Relaxed structures: Fe4Co5Pt

A uniaxial stress strained Fe4Co5Pt along [001]. Positive strain is tensile. Indices refer to the conventional cell of the ordered crystal (Cmmm). The atoms and the rest of the lattice relaxed, so that the only stress is the imposed one.

Fe4Co5Pt (Cmmm), -1% uniaxial strain along [001], spin-polarized, relaxed in PBEsol (VASP):
{"group": "Cmmm", "cell": {"a": 2.824, "b": 4.108, "c": 19.731}, "sites": [["Co", "2a", 0, 0, 0], ["Co", "4k", 0, 0, 0.1954], ["Co", "4k", 0, 0, 0.3892], ["Fe", "4l", 0, 0.5, 0.0977], ["Fe", "4l", 0, 0.5, 0.2934], ["Pt", "2c", 0, 0.5, 0.5]]}

Fe4Co5Pt (Cmmm), -0.5% uniaxial strain along [001], spin-polarized, relaxed in PBEsol (VASP):
{"group": "Cmmm", "cell": {"a": 2.81, "b": 4.114, "c": 19.83}, "sites": [["Co", "2a", 0, 0, 0], ["Co", "4k", 0, 0, 0.1954], ["Co", "4k", 0, 0, 0.3892], ["Fe", "4l", 0, 0.5, 0.0977], ["Fe", "4l", 0, 0.5, 0.2933], ["Pt", "2c", 0, 0.5, 0.5]]}

Fe4Co5Pt (Cmmm), +0.5% uniaxial strain along [001], spin-polarized, relaxed in PBEsol (VASP):
{"group": "Cmmm", "cell": {"a": 2.785, "b": 4.125, "c": 20.03}, "sites": [["Co", "2a", 0, 0, 0], ["Co", "4k", 0, 0, 0.1954], ["Co", "4k", 0, 0, 0.389], ["Fe", "4l", 0, 0.5, 0.0977], ["Fe", "4l", 0, 0.5, 0.2933], ["Pt", "2c", 0, 0.5, 0.5]]}

Fe4Co5Pt (Cmmm), +1% uniaxial strain along [001], spin-polarized, relaxed in PBEsol (VASP):
{"group": "Cmmm", "cell": {"a": 2.774, "b": 4.128, "c": 20.129}, "sites": [["Co", "2a", 0, 0, 0], ["Co", "4k", 0, 0, 0.1954], ["Co", "4k", 0, 0, 0.389], ["Fe", "4l", 0, 0.5, 0.0977], ["Fe", "4l", 0, 0.5, 0.2932], ["Pt", "2c", 0, 0.5, 0.5]]}

Fe4Co5Pt (Cmmm), +1% uniaxial strain along [001], other dimensions held, spin-polarized, relaxed in PBEsol (VASP):
{"group": "Cmmm", "cell": {"a": 2.797, "b": 4.12, "c": 20.129}, "sites": [["Co", "2a", 0, 0, 0], ["Co", "4k", 0, 0, 0.1955], ["Co", "4k", 0, 0, 0.3891], ["Fe", "4l", 0, 0.5, 0.0977], ["Fe", "4l", 0, 0.5, 0.2933], ["Pt", "2c", 0, 0.5, 0.5]]}
